Relaxed structures from a DFT study of B on Al's site in MgAl2O4 (Fd-3m)

They can include metastable forms and reference structures, such as a clean host or a free molecule. Learned potentials proposed many of the starting structures, and made any amorphous part.

A periodic cell (Al51BMg26O104), relaxed in r2SCAN:
182
Lattice="12.1271 4.0424 0 4.0424 0 12.1271 0 -12.1271 4.0424" pbc="T T T"
Mg 9.093 1.015 1.018
O 1.91 -2.133 1.916
O 9.997 -2.13 1.915
O 12.237 0.102 1.912
Al 2.024 -4.043 2.021
Al 8.082 -2.014 2.023
Al 6.06 0.016 2.033
O 4.142 0.165 1.951
Al 12.127 2.017 2.024
O 3.934 -4.146 2.133
O 6.166 -1.899 2.134
O 7.973 -0.104 2.137
O 10.22 2.128 2.135
Mg 7.076 -5.05 3.044
Mg 3.037 -1.02 3.022
Mg 11.123 -1.018 3.037
O 6.179 -8.192 3.933
O 3.935 -5.947 3.928
O 12.024 -5.949 3.937
O 2.129 -4.153 3.932
O 10.229 -4.148 3.942
O 7.974 -1.905 3.932
O 6.17 -0.1 3.938
O 12.014 2.118 3.937
Al 6.067 -10.101 4.04
Al 8.088 -8.081 4.049
Al 2.026 -6.061 4.035
Al 10.109 -6.065 4.045
Al 4.048 -4.041 4.046
Al 12.133 -4.039 4.043
Al 6.063 -2.019 4.045
Al 8.089 0 4.048
Al 10.101 2.008 4.044
O 4.155 -10.247 4.116
O 1.884 -7.972 4.113
O 10.007 -7.975 4.15
O 8.206 -6.17 4.151
O 5.956 -3.921 4.152
O 4.152 -2.123 4.151
O 12.239 -2.132 4.17
O 1.905 0.086 4.155
O 10.002 0.097 4.157
O 8.203 1.898 4.158
Mg 1.008 -11.118 5.06
Mg 5.056 -7.069 5.071
Mg 9.101 -3.02 5.05
Mg 5.082 1.01 5.08
Mg 13.142 1.004 5.059
O 8.207 -7.974 5.946
O 10.007 -6.175 5.95
O 4.153 -3.919 5.945
O 5.945 -10.202 5.966
Al 4.055 -10.032 6.005
O 3.881 -8.248 5.963
Al 2.097 -8.074 6.003
O 1.929 -6.184 5.963
O 12.293 -3.944 5.992
O 5.954 -2.117 5.951
O 8.204 0.099 5.961
O 10.011 1.894 5.958
Al 10.104 -8.086 6.062
Al 8.087 -6.055 6.074
Al 6.072 -4.038 6.075
Al 4.047 -2.022 6.063
Al 12.147 -2.028 6.077
Al 10.118 -0.013 6.068
Al 8.108 2.012 6.075
Al 14.141 4.026 6.079
O 2.122 -10.006 6.231
O 12.019 -8.195 6.189
O 6.187 -5.938 6.162
O 7.989 -4.138 6.16
O 2.13 -1.909 6.176
O 10.234 -1.923 6.183
O 3.927 -0.1 6.17
O 12.029 -0.118 6.182
Mg 7.081 -9.081 7.081
Mg 3.05 -5.049 7.079
Mg 11.102 -5.043 7.069
Mg 7.082 -1.019 7.084
O 10.207 -8.205 7.98
O 8.003 -5.914 7.97
O 6.212 -4.125 7.971
O 3.933 -1.906 7.975
O 12.034 -1.916 7.985
O 10.228 -0.115 7.981
Al 1.924 -10.201 8.062
O 3.904 -9.86 8.12
O 2.268 -8.224 8.119
Al 12.095 -8.115 8.097
Al 6.019 -6.108 8.071
Al 8.087 -4.04 8.084
Al 10.114 -2.022 8.096
Al 4.05 -0.006 8.091
Al 12.136 0.005 8.091
Al 14.149 2.02 8.091
O 6.168 -7.922 8.248
O 12.212 -6.179 8.197
O 4.207 -5.961 8.248
O 10.008 -3.924 8.206
O 8.211 -2.124 8.204
O 5.957 0.111 8.193
O 14.036 0.12 8.2
O 12.237 1.917 8.199
B 3.551 -8.576 8.615
Mg 9.072 -7.073 9.083
Mg 5.056 -3.05 9.082
Mg 13.138 -3.007 9.126
Mg 9.101 1.001 9.105
O 4.028 -8.098 9.83
Al 6.149 -8.087 10.04
O 12.229 -7.982 9.997
O 14.021 -6.189 9.989
Al 4.042 -5.986 10.039
O 8.197 -3.93 10.011
O 10.005 -2.131 10.011
O 4.157 0.113 9.999
O 12.237 0.115 10.004
O 14.033 1.924 10.001
O 5.913 -6.218 10.069
Al 12.106 -6.072 10.121
Al 10.102 -4.044 10.11
Al 8.086 -2.025 10.112
Al 6.069 -0.001 10.108
Al 14.147 0.02 10.117
Al 12.126 2.027 10.11
O 6.196 -9.996 10.215
O 10.212 -5.958 10.22
O 12.026 -4.16 10.216
O 6.171 -1.913 10.219
O 14.261 -1.892 10.216
O 7.977 -0.12 10.219
O 10.219 2.13 10.218
O 8.037 -8.21 10.258
O 3.923 -4.095 10.257
Mg 11.107 -9.098 11.126
Mg 7.065 -5.063 11.117
Mg 11.116 -1.002 11.129
Mg 15.168 3.029 11.118
Mg 2.981 -9.146 11.187
O 7.981 -10.006 12.033
O 6.158 -8.207 11.987
O 14.259 -8.188 12.022
O 3.922 -5.974 11.987
O 12.024 -5.954 12.023
O 10.223 -4.153 12.021
O 7.974 -1.903 12.034
O 6.173 -0.108 12.026
O 14.252 -0.11 12.032
O 12.017 2.13 12.022
Al 6.075 -10.104 12.127
Al 8.091 -8.088 12.137
Al 10.103 -6.066 12.134
Al 4.04 -4.041 12.134
Al 12.123 -4.04 12.136
Al 6.06 -2.024 12.128
Al 14.153 -2.014 12.127
Al 8.084 0.001 12.132
O 4.161 -10.221 12.24
O 8.197 -6.172 12.243
O 5.953 -3.932 12.241
O 14.032 -3.926 12.241
O 12.238 -2.131 12.239
O 10.007 -7.972 12.255
O 4.152 -2.124 12.254
O 9.995 0.11 12.256
Mg 5.061 -7.072 13.118
Mg 9.1 -3.033 13.14
Mg 13.135 -7.078 13.155
O 5.959 -10.214 14.04
O 8.195 -7.97 14.038
O 10 -6.167 14.044
O 12.238 -3.928 14.046
Al 4.053 -10.102 14.156
O 3.932 -8.189 14.249
Al 10.109 -8.08 14.159
Al 8.088 -6.058 14.153
Al 14.151 -4.035 14.158
O 12.02 -8.194 14.267
O 6.172 -5.95 14.253
O 14.265 -5.947 14.257
Mg 7.085 -9.087 15.162

A periodic cell (Al51BMg26O104, charge +2), relaxed in r2SCAN:
182
Lattice="12.1271 4.0424 0 4.0424 0 12.1271 0 -12.1271 4.0424" pbc="T T T"
Mg 9.108 1 0.994
O 1.897 -2.15 1.906
O 10.035 -2.143 1.9
O 4.144 0.073 1.915
O 12.23 0.087 1.907
Al 2.017 -4.049 2.02
Al 8.113 -2.027 2.005
Al 6.084 -0.041 1.993
Al 12.115 2.018 2.017
O 3.929 -4.148 2.123
O 6.192 -1.925 2.108
O 7.988 -0.115 2.117
O 10.196 2.141 2.13
Mg 7.088 -5.036 3.003
Mg 3.015 -1.049 3.021
Mg 11.122 -1.019 3.056
O 6.174 -8.207 3.927
O 3.936 -5.934 3.926
O 2.132 -4.151 3.942
O 7.988 -1.911 3.915
O 6.181 -0.11 3.903
O 11.998 2.128 3.926
Al 8.08 -8.082 4.033
O 12.024 -5.953 3.963
O 10.233 -4.153 3.953
Al 4.046 -4.017 4.028
Al 6.072 -2.014 4.014
Al 8.086 -0.007 4.029
Al 10.093 2.028 4.036
Al 2.042 -6.057 4.056
Al 10.096 -6.059 4.054
Al 12.141 -4.053 4.068
O 5.968 -3.92 4.133
O 4.163 -2.114 4.134
O 1.896 0.08 4.137
O 8.157 1.938 4.146
O 4.147 -10.228 4.159
O 1.974 -7.986 4.209
O 9.978 -7.967 4.166
O 8.171 -6.167 4.157
O 12.265 -2.151 4.178
O 9.985 0.122 4.15
Mg 5.154 -6.963 4.963
Mg 9.106 -3.018 5.047
Mg 13.13 1.02 5.045
Mg 1.024 -11.119 5.066
Mg 5.087 0.945 5.085
O 4.17 -3.892 5.926
O 5.962 -2.084 5.921
O 8.182 0.122 5.944
O 9.979 1.924 5.946
O 5.936 -10.273 5.95
Al 4.059 -10.216 6.034
O 8.148 -7.956 5.966
O 1.955 -6.198 5.991
O 9.969 -6.174 5.969
Al 6.085 -3.962 6.027
O 12.281 -3.942 6.013
O 4.169 -8.264 6.112
Al 2.02 -8.071 6.09
Al 10.093 -8.079 6.067
Al 8.068 -6.04 6.064
Al 4.037 -2.005 6.05
Al 12.137 -2.01 6.079
Al 10.108 0.005 6.062
Al 8.084 2.018 6.056
Al 14.132 4.028 6.07
O 2.185 -9.964 6.194
O 12.01 -8.186 6.18
O 6.153 -5.881 6.186
O 7.992 -4.136 6.17
O 2.121 -1.905 6.167
O 10.232 -1.909 6.173
O 3.915 -0.103 6.175
O 12.028 -0.109 6.172
Mg 7.064 -9.158 6.981
Mg 3.017 -4.966 7.049
Mg 11.095 -5.057 7.07
Mg 7.086 -1.012 7.081
O 4.872 -8.053 7.412
O 2.397 -8.217 8.021
O 10.194 -8.184 7.976
O 7.88 -5.965 7.978
Al 5.968 -5.789 8.048
O 6.228 -3.994 7.96
O 3.916 -1.895 7.962
O 12.04 -1.917 7.979
O 10.227 -0.104 7.968
Al 1.979 -10.2 8.083
O 3.879 -10.036 8.068
Al 12.101 -8.101 8.082
Al 8.108 -3.996 8.074
Al 10.123 -2.012 8.09
Al 4.03 -0.001 8.089
Al 12.131 0.015 8.09
Al 14.135 2.038 8.087
O 12.248 -6.161 8.173
O 9.996 -3.936 8.191
O 8.227 -2.103 8.195
O 5.951 0.111 8.188
O 14.021 0.142 8.203
O 12.226 1.928 8.197
O 4.204 -5.776 8.256
B 3.819 -8.566 8.377
Mg 9.066 -7.052 9.086
Mg 5.019 -2.989 9.095
Mg 13.188 -3.041 9.073
Mg 9.096 1.006 9.086
O 4.2 -8.151 9.731
O 5.955 -6.307 9.905
O 12.226 -7.97 9.979
O 14.029 -6.181 9.977
Al 4.018 -5.951 10.018
O 8.19 -3.941 9.984
O 10.004 -2.138 9.996
O 4.148 0.111 9.999
O 12.237 0.118 10.002
O 14.028 1.932 10.006
Al 12.117 -6.065 10.104
Al 10.114 -4.038 10.101
Al 8.087 -2.024 10.102
Al 6.06 -0.013 10.116
Al 14.143 0.028 10.111
Al 12.122 2.029 10.104
O 6.161 -9.958 10.187
O 7.919 -8.186 10.194
O 10.213 -5.952 10.2
O 12.043 -4.158 10.189
O 6.172 -1.908 10.218
O 14.28 -1.912 10.188
O 7.972 -0.11 10.211
O 10.207 2.133 10.209
Al 6.054 -8.099 10.298
O 3.936 -4.082 10.266
Mg 3.027 -9.134 11.112
Mg 11.114 -9.091 11.108
Mg 7.06 -5.074 11.085
Mg 11.13 -1.023 11.112
Mg 15.154 3.04 11.131
O 3.967 -6.002 11.934
O 7.959 -9.986 12.01
O 14.247 -8.179 12.014
O 12.023 -5.955 12.007
O 10.23 -4.155 12.004
O 7.971 -1.924 12.011
O 6.177 -0.115 12.028
O 14.266 -0.135 12.019
O 12.008 2.131 12.025
O 6.141 -8.201 12.082
Al 10.109 -6.057 12.117
Al 4.042 -4.037 12.132
Al 12.146 -4.046 12.112
Al 6.058 -2.033 12.124
Al 14.169 -2.034 12.108
Al 8.085 -0.029 12.107
Al 10.106 2.004 12.103
O 4.165 -10.209 12.239
Al 6.066 -10.137 12.169
Al 8.103 -8.087 12.151
O 9.989 -7.971 12.225
O 8.181 -6.183 12.222
O 5.951 -3.955 12.228
O 14.072 -3.942 12.219
O 12.264 -2.142 12.222
O 9.99 0.095 12.222
O 4.146 -2.126 12.251
Mg 13.136 -7.067 13.147
Mg 9.099 -3.042 13.122
Mg 5.024 -7.047 13.182
O 8.197 -7.97 14.04
O 9.992 -6.171 14.032
O 12.267 -3.934 14.023
O 5.956 -10.228 14.055
Al 10.112 -8.084 14.14
Al 8.083 -6.052 14.138
Al 4.045 -10.114 14.169
Al 14.168 -4.045 14.154
O 3.954 -8.205 14.29
O 12.011 -8.188 14.258
O 6.176 -5.959 14.275
O 14.267 -5.952 14.272
Mg 7.085 -9.102 15.153

A periodic cell (Al51BMg26O104, charge -2), relaxed in r2SCAN:
182
Lattice="12.1271 4.0424 0 4.0424 0 12.1271 0 -12.1271 4.0424" pbc="T T T"
Mg 9.059 1.032 1.028
O 10.008 -2.157 1.915
O 1.922 -2.092 1.931
O 4.211 0.037 1.857
O 12.229 0.156 1.936
O 6.145 1.732 1.855
Al 2.016 -4.007 2.023
Al 8.113 -2.057 2.027
Al 6.115 -0.08 1.971
Al 12.13 2.06 2.043
O 3.926 -4.133 2.123
O 6.204 -1.953 2.121
O 8.023 -0.177 2.129
O 10.198 2.152 2.132
Mg 7.079 -5.048 3.026
Mg 11.085 -0.976 3.008
Mg 3.048 -0.936 3.064
O 6.178 -8.188 3.939
O 12.033 -5.952 3.936
O 3.908 -5.913 3.905
O 10.218 -4.164 3.908
O 2.119 -4.118 3.916
O 7.988 -1.933 3.936
O 6.195 -0.142 3.919
O 11.975 2.134 3.945
Al 8.088 -8.073 4.035
Al 10.119 -6.06 4.045
Al 1.981 -6.027 4.039
Al 4.033 -4.014 4.039
Al 12.135 -4.028 4.038
Al 6.07 -2.024 4.036
Al 8.074 -0.009 4.034
Al 10.071 2.038 4.038
O 8.203 -6.166 4.143
O 5.958 -3.918 4.134
O 4.156 -2.113 4.146
O 12.188 -2.113 4.101
O 8.153 1.923 4.138
O 4.214 -10.222 4.169
O 9.997 -7.966 4.151
O 1.929 -7.919 4.181
O 1.822 0.06 4.169
O 9.967 0.127 4.153
Mg 5.086 -6.965 4.985
Mg 9.132 -3.031 5.035
Mg 1.055 -11.076 5.086
Mg 5.074 0.955 5.088
Mg 13.124 1.02 5.054
O 8.188 -7.962 5.946
O 1.765 -6.057 5.92
O 4.153 -3.926 5.936
O 12.173 -3.892 5.904
O 5.957 -2.113 5.939
O 10.004 -6.158 5.956
Al 12.07 -1.984 6.037
O 8.163 0.125 5.951
O 9.953 1.933 5.951
O 2.235 -9.898 6.104
Al 10.1 -8.065 6.069
Al 8.089 -6.039 6.062
O 6.204 -5.869 6.132
Al 6.087 -4.005 6.053
Al 4.033 -2.035 6.071
Al 10.074 0.031 6.073
Al 4.171 -10.185 6.197
O 12.008 -8.167 6.182
Al 1.992 -7.985 6.164
O 8.021 -4.128 6.152
O 2.123 -1.917 6.175
O 10.185 -1.877 6.173
O 3.93 -0.139 6.201
O 11.961 -0.066 6.164
O 3.797 -7.298 6.459
Mg 7.025 -9.104 7.019
B 4.663 -8.244 6.978
Mg 3.082 -5.181 7.048
Mg 11.16 -5.035 7.088
Mg 7.073 -1.021 7.086
O 1.841 -8.267 7.943
O 5.737 -7.865 7.902
O 6.272 -4.049 7.943
O 3.82 -10.407 7.988
O 10.179 -8.19 7.981
O 7.961 -5.944 7.955
O 3.935 -1.928 7.984
O 11.992 -1.887 7.978
O 10.202 -0.086 7.981
Al 2.049 -10.066 8.089
Al 12.096 -8.083 8.111
Al 6.004 -5.96 8.092
Al 8.115 -4.025 8.067
Al 10.11 -2 8.094
Al 4.035 -0.015 8.09
Al 12.136 0.007 8.075
Al 14.153 1.999 8.076
O 12.185 -6.22 8.211
O 10.008 -3.924 8.195
O 8.222 -2.107 8.198
O 5.955 0.114 8.196
O 14.034 0.101 8.178
O 12.23 1.919 8.189
O 4.274 -5.643 8.405
Mg 9.059 -7.057 9.099
Mg 5.012 -3.126 9.081
Mg 13.142 -3.016 9.107
Mg 9.085 1.018 9.108
O 12.205 -7.984 10.032
O 6.069 -6.201 9.998
O 14.009 -6.193 10.021
O 8.204 -3.927 9.994
O 9.995 -2.132 9.999
O 4.153 0.105 10
O 12.237 0.125 9.987
O 14.027 1.929 9.988
Al 8.047 -10.087 10.093
Al 14.134 -8.087 10.1
Al 4.047 -6.05 10.119
Al 12.118 -6.07 10.1
Al 10.107 -4.038 10.11
Al 8.072 -2.025 10.1
Al 6.058 -0.014 10.11
Al 14.157 0.014 10.113
Al 12.131 2.032 10.091
O 6.144 -9.966 10.215
O 7.926 -8.196 10.196
Al 5.974 -8.053 10.195
O 4.204 -7.861 10.238
O 10.194 -5.951 10.226
O 12.004 -4.149 10.23
O 6.151 -1.923 10.206
O 14.244 -1.88 10.243
O 7.964 -0.114 10.208
O 10.22 2.141 10.209
O 3.897 -4.046 10.345
Mg 3.047 -9.089 11.073
Mg 11.089 -9.103 11.127
Mg 7.082 -5.027 11.135
Mg 11.158 -1.039 11.087
Mg 15.16 3.026 11.119
O 7.97 -10 12.011
O 14.255 -8.211 12.024
O 12 -5.957 12.025
O 10.207 -4.152 12.028
O 7.965 -1.921 11.996
O 6.18 -0.099 12.021
O 12.035 2.148 11.987
Al 6.058 -10.105 12.148
O 6.203 -8.205 12.085
Al 8.073 -8.086 12.139
Al 10.098 -6.058 12.133
O 3.923 -5.883 12.072
Al 12.133 -4.051 12.124
Al 6.056 -2.004 12.134
Al 14.155 -2.013 12.133
O 14.211 -0.095 12.059
Al 8.105 -0.003 12.115
Al 10.131 1.99 12.126
O 4.151 -10.226 12.244
O 9.974 -7.972 12.243
O 8.189 -6.17 12.25
Al 4.011 -3.999 12.169
O 14.042 -3.946 12.235
O 12.242 -2.152 12.243
O 10.018 0.055 12.17
O 5.951 -3.905 12.256
O 4.149 -2.086 12.28
Mg 5.031 -7.064 13.123
Mg 13.144 -7.073 13.124
Mg 9.084 -3.02 13.129
O 9.983 -6.169 14.049
O 12.252 -3.956 14.035
O 5.966 -10.225 14.061
O 8.189 -7.974 14.062
Al 8.059 -6.051 14.147
Al 14.166 -4.061 14.133
Al 4.052 -10.113 14.152
O 12.008 -8.175 14.247
Al 10.096 -8.082 14.158
O 6.151 -5.928 14.248
O 3.948 -8.208 14.256
O 14.271 -5.969 14.257
Mg 7.079 -9.1 15.221

A periodic cell (Al51BMg26O104, charge -1, atomic moments summing to 0.6 μB), relaxed in r2SCAN:
182
Lattice="12.1271 4.0424 0 4.0424 0 12.1271 0 -12.1271 4.0424" pbc="T T T"
Mg 9.088 1.01 1.014
O 1.907 -2.133 1.915
O 9.993 -2.138 1.909
O 4.147 0.136 1.933
O 12.233 0.101 1.912
Al 2.021 -4.043 2.021
Al 8.082 -2.019 2.017
Al 6.058 0.01 2.027
Al 12.123 2.016 2.023
O 3.931 -4.146 2.129
O 6.17 -1.906 2.13
O 7.972 -0.109 2.134
O 10.213 2.123 2.132
Mg 7.076 -5.052 3.041
Mg 3.027 -1.009 3.025
Mg 11.114 -1.017 3.029
O 6.185 -8.195 3.928
O 12.015 -5.956 3.927
O 3.934 -5.941 3.925
O 2.126 -4.153 3.93
O 10.222 -4.152 3.928
O 7.974 -1.905 3.926
O 6.167 -0.1 3.935
O 12.007 2.118 3.934
Al 8.088 -8.086 4.042
Al 2.019 -6.069 4.035
Al 10.109 -6.07 4.036
Al 4.045 -4.039 4.041
Al 12.121 -4.038 4.037
Al 6.06 -2.016 4.04
Al 8.084 0.001 4.047
Al 10.096 2.009 4.043
O 4.164 -10.287 4.097
O 1.847 -7.964 4.097
O 10.007 -7.982 4.143
O 8.207 -6.175 4.143
O 5.956 -3.919 4.143
O 4.149 -2.122 4.143
O 12.224 -2.122 4.166
O 1.892 0.084 4.16
O 9.999 0.097 4.155
O 8.201 1.895 4.154
Mg 0.999 -11.128 5.049
Mg 9.112 -3.013 5.038
Mg 5.059 -7.068 5.067
Mg 5.053 1.028 5.058
Mg 13.137 1.005 5.055
O 3.844 -8.287 5.8
O 8.209 -7.976 5.936
O 10.012 -6.178 5.939
O 4.155 -3.917 5.936
O 5.955 -2.115 5.942
O 5.946 -10.211 5.956
Al 4.037 -10.051 6.029
Al 2.08 -8.093 6.027
O 1.922 -6.184 5.954
O 12.265 -3.939 5.976
O 8.202 0.098 5.96
O 10.005 1.891 5.957
Al 10.101 -8.089 6.059
Al 8.094 -6.051 6.066
O 7.999 -4.131 6.135
Al 6.08 -4.034 6.067
Al 4.046 -2.022 6.058
Al 12.144 -2.03 6.073
Al 10.115 -0.01 6.068
Al 8.097 2.016 6.076
Al 14.137 4.029 6.073
O 2.098 -10.031 6.207
O 12.011 -8.202 6.182
O 6.196 -5.933 6.157
O 2.129 -1.914 6.173
O 10.232 -1.915 6.181
O 3.928 -0.108 6.17
O 12.027 -0.115 6.18
Mg 7.08 -9.085 7.071
Mg 11.11 -5.055 7.071
Mg 3.047 -5.05 7.069
Mg 7.077 -1.019 7.082
O 10.2 -8.207 7.976
O 8.037 -5.883 7.952
O 6.248 -4.096 7.953
O 3.935 -1.915 7.973
O 12.037 -1.915 7.984
O 10.23 -0.111 7.982
Al 1.966 -10.162 8.079
O 3.878 -9.92 8.058
O 2.212 -8.252 8.057
Al 12.099 -8.105 8.094
Al 6.045 -6.085 8.079
Al 8.106 -4.027 8.065
Al 10.123 -2.018 8.096
Al 4.046 -0.008 8.085
Al 12.138 0.002 8.088
Al 14.15 2.015 8.086
O 12.21 -6.19 8.201
O 10.02 -3.916 8.197
O 8.222 -2.118 8.195
O 5.953 0.107 8.193
O 14.034 0.119 8.194
O 12.236 1.915 8.195
O 6.309 -7.874 8.265
O 4.257 -5.824 8.264
B 3.706 -8.425 8.397
Mg 9.038 -7.087 9.076
Mg 5.044 -3.09 9.072
Mg 13.157 -3.04 9.101
Mg 9.096 0.996 9.11
O 4.062 -8.07 9.825
Al 6.111 -8.082 10.036
O 12.22 -7.993 10.001
O 14.01 -6.2 10.007
Al 4.051 -6.024 10.034
O 8.203 -3.929 10.002
O 10.004 -2.133 10.007
O 4.153 0.11 9.994
O 12.239 0.112 9.999
O 14.031 1.917 9.998
O 5.933 -6.199 10.081
Al 12.104 -6.08 10.113
Al 10.104 -4.049 10.104
Al 8.082 -2.032 10.103
Al 6.065 -0.008 10.104
Al 14.153 0.008 10.113
Al 12.126 2.023 10.106
O 6.19 -10 10.211
O 10.199 -5.966 10.214
O 12.018 -4.163 10.214
O 6.162 -1.928 10.208
O 14.259 -1.901 10.207
O 7.973 -0.136 10.211
O 10.222 2.126 10.214
O 8.038 -8.22 10.283
O 3.914 -4.095 10.278
Mg 3.013 -9.12 11.121
Mg 11.097 -9.1 11.127
Mg 7.075 -5.054 11.124
Mg 11.125 -1.012 11.12
Mg 15.168 3.021 11.111
O 7.974 -10.018 12.037
O 6.157 -8.213 11.996
O 14.258 -8.201 12.021
O 3.918 -5.978 11.995
O 12.009 -5.961 12.02
O 10.216 -4.158 12.018
O 7.969 -1.917 12.024
O 6.166 -0.124 12.017
O 14.241 -0.121 12.034
O 12.015 2.125 12.017
Al 6.068 -10.105 12.127
Al 8.082 -8.096 12.143
Al 10.097 -6.072 12.13
Al 4.034 -4.05 12.134
Al 12.122 -4.049 12.126
Al 6.053 -2.031 12.121
Al 14.152 -2.028 12.116
Al 8.086 -0.015 12.127
Al 10.1 2.016 12.123
O 4.153 -10.222 12.233
O 5.952 -3.934 12.245
O 14.031 -3.941 12.228
O 12.237 -2.14 12.234
O 10.007 0.092 12.25
O 10.002 -7.978 12.262
O 8.194 -6.174 12.251
O 4.146 -2.128 12.255
Mg 5.058 -7.077 13.119
Mg 13.136 -7.08 13.139
Mg 9.099 -3.034 13.137
O 5.959 -10.216 14.046
O 8.19 -7.976 14.047
O 9.997 -6.17 14.046
O 12.235 -3.935 14.038
Al 4.051 -10.103 14.147
Al 14.149 -4.046 14.141
O 3.921 -8.192 14.241
Al 10.107 -8.084 14.16
Al 8.085 -6.062 14.155
O 12.022 -8.197 14.26
O 14.26 -5.955 14.251
O 6.168 -5.949 14.25
Mg 7.086 -9.086 15.202

A periodic cell (Al51BMg26O104, charge +3, atomic moments summing to 0.9 μB), relaxed in r2SCAN:
182
Lattice="12.1271 4.0424 0 4.0424 0 12.1271 0 -12.1271 4.0424" pbc="T T T"
Mg 9.138 0.971 0.964
O 1.898 -2.16 1.891
O 10.028 -2.137 1.888
O 4.141 0.087 1.929
O 12.235 0.075 1.888
Al 2.02 -4.058 2.011
Al 8.107 -2.023 1.999
Al 6.075 -0.037 2.002
Al 12.118 2.002 1.997
O 3.929 -4.155 2.115
O 6.189 -1.92 2.106
O 7.985 -0.096 2.113
O 10.196 2.129 2.115
Mg 7.093 -5.037 2.991
Mg 3.014 -1.062 3.013
Mg 11.127 -1.025 3.046
O 6.186 -8.212 3.923
O 3.934 -5.938 3.922
O 2.134 -4.159 3.939
O 10.226 -4.153 3.941
O 7.987 -1.914 3.908
O 6.185 -0.107 3.905
O 12.01 2.117 3.908
Al 8.095 -8.081 4.016
Al 2.036 -6.065 4.042
Al 10.104 -6.058 4.038
O 12.025 -5.952 3.952
Al 4.048 -4.023 4.015
Al 6.074 -2.017 4.011
Al 8.099 -0.023 4.034
Al 10.118 2.01 4.034
O 8.176 -6.166 4.148
Al 12.131 -4.053 4.052
O 5.97 -3.932 4.131
O 4.165 -2.124 4.13
O 1.905 0.08 4.127
O 9.999 0.108 4.149
O 4.143 -10.207 4.175
O 1.958 -7.99 4.196
O 9.99 -7.968 4.15
O 12.261 -2.152 4.171
O 8.191 1.909 4.16
Mg 5.178 -6.954 4.935
Mg 9.105 -3.02 5.041
Mg 13.129 1.016 5.036
Mg 1.022 -11.115 5.058
Mg 5.081 0.956 5.07
O 8.178 -7.943 5.947
O 4.181 -3.903 5.926
O 5.967 -2.093 5.92
O 8.189 0.116 5.945
O 9.995 1.916 5.945
Al 4.046 -10.204 6.042
O 5.911 -10.234 5.97
Al 10.117 -8.081 6.049
O 1.941 -6.21 5.985
O 9.984 -6.173 5.953
Al 8.095 -6.038 6.049
Al 6.088 -3.967 6.019
O 12.26 -3.944 5.999
Al 4.044 -2.004 6.042
O 4.085 -8.165 6.125
Al 1.982 -8.076 6.071
Al 12.121 -2.014 6.07
Al 10.113 0 6.061
Al 8.1 2.01 6.058
Al 14.133 4.019 6.064
O 2.181 -9.958 6.2
O 12.021 -8.201 6.163
O 6.169 -5.906 6.203
O 7.988 -4.136 6.174
O 2.128 -1.918 6.162
O 10.224 -1.911 6.172
O 3.918 -0.104 6.164
O 12.034 -0.114 6.17
Mg 7.241 -9.276 6.88
Mg 2.972 -4.943 6.984
Mg 11.09 -5.059 7.07
Mg 7.087 -1.01 7.075
O 4.657 -7.857 7.427
O 2.31 -8.228 8.049
O 10.202 -8.201 7.958
O 7.923 -5.96 7.977
O 6.21 -4.017 7.969
O 3.921 -1.898 7.954
O 12.032 -1.916 7.971
O 10.226 -0.105 7.968
Al 1.952 -10.205 8.082
O 3.892 -9.966 8.064
Al 12.104 -8.115 8.072
Al 6.07 -5.801 8.051
Al 8.125 -3.985 8.074
Al 10.12 -2.009 8.09
Al 4.034 -0.002 8.083
Al 12.125 0.01 8.085
Al 14.141 2.034 8.084
O 12.233 -6.177 8.169
O 4.209 -5.838 8.207
O 10.001 -3.931 8.192
O 8.22 -2.105 8.197
O 5.953 0.11 8.184
O 14.031 0.124 8.194
O 12.238 1.915 8.198
B 3.711 -8.534 8.409
Mg 9.092 -7.074 9.083
Mg 5.036 -2.958 9.098
Mg 13.134 -3.038 9.089
Mg 9.097 1.007 9.083
O 4.146 -8.101 9.744
O 5.95 -6.332 9.863
O 12.23 -7.984 9.971
O 14.029 -6.19 9.969
O 8.187 -3.941 9.979
O 10.003 -2.138 9.997
O 4.155 0.109 9.991
O 12.245 0.102 10
O 14.048 1.907 10.001
Al 4.012 -6.051 10.067
Al 12.111 -6.079 10.105
Al 10.108 -4.044 10.104
Al 8.094 -2.017 10.106
Al 6.066 -0.005 10.115
Al 14.146 0.001 10.086
Al 12.132 2.014 10.105
O 6.154 -9.955 10.176
O 7.928 -8.194 10.183
O 10.211 -5.96 10.203
O 3.966 -4.171 10.177
O 12.028 -4.171 10.196
O 6.183 -1.901 10.219
O 14.286 -1.941 10.174
O 7.978 -0.101 10.218
O 10.215 2.125 10.21
Al 6.076 -8.12 10.288
Mg 3.002 -9.152 11.131
Mg 11.126 -9.102 11.111
Mg 7.072 -5.086 11.078
Mg 11.115 -1.014 11.116
Mg 15.16 3.039 11.118
O 3.977 -6.024 11.935
O 7.96 -9.991 12.002
O 14.252 -8.186 12.007
O 12.023 -5.963 12.005
O 10.223 -4.163 12.006
O 7.977 -1.917 12.014
O 14.301 -0.151 11.98
O 6.179 -0.112 12.029
O 12.014 2.125 12.037
O 6.146 -8.201 12.069
Al 10.11 -6.066 12.118
Al 4.065 -4.062 12.114
Al 12.134 -4.05 12.112
Al 6.067 -2.035 12.117
Al 14.161 -2.046 12.106
Al 8.082 -0.02 12.113
Al 10.103 2.01 12.1
O 4.167 -10.212 12.232
Al 6.067 -10.14 12.163
Al 8.111 -8.095 12.152
O 9.995 -7.982 12.221
O 8.182 -6.195 12.216
O 5.957 -3.968 12.207
O 14.062 -3.942 12.216
O 4.152 -2.155 12.215
O 12.261 -2.136 12.214
O 9.986 0.112 12.238
Mg 13.137 -7.076 13.14
Mg 9.1 -3.044 13.121
Mg 5.035 -7.063 13.187
O 5.955 -10.226 14.048
O 8.202 -7.979 14.038
O 9.995 -6.18 14.031
O 12.262 -3.928 14.015
Al 10.118 -8.093 14.133
Al 8.087 -6.06 14.133
Al 14.161 -4.047 14.148
Al 4.043 -10.115 14.162
O 3.945 -8.206 14.278
O 12.022 -8.204 14.252
O 6.18 -5.964 14.267
O 14.265 -5.955 14.259
Mg 7.08 -9.101 15.149
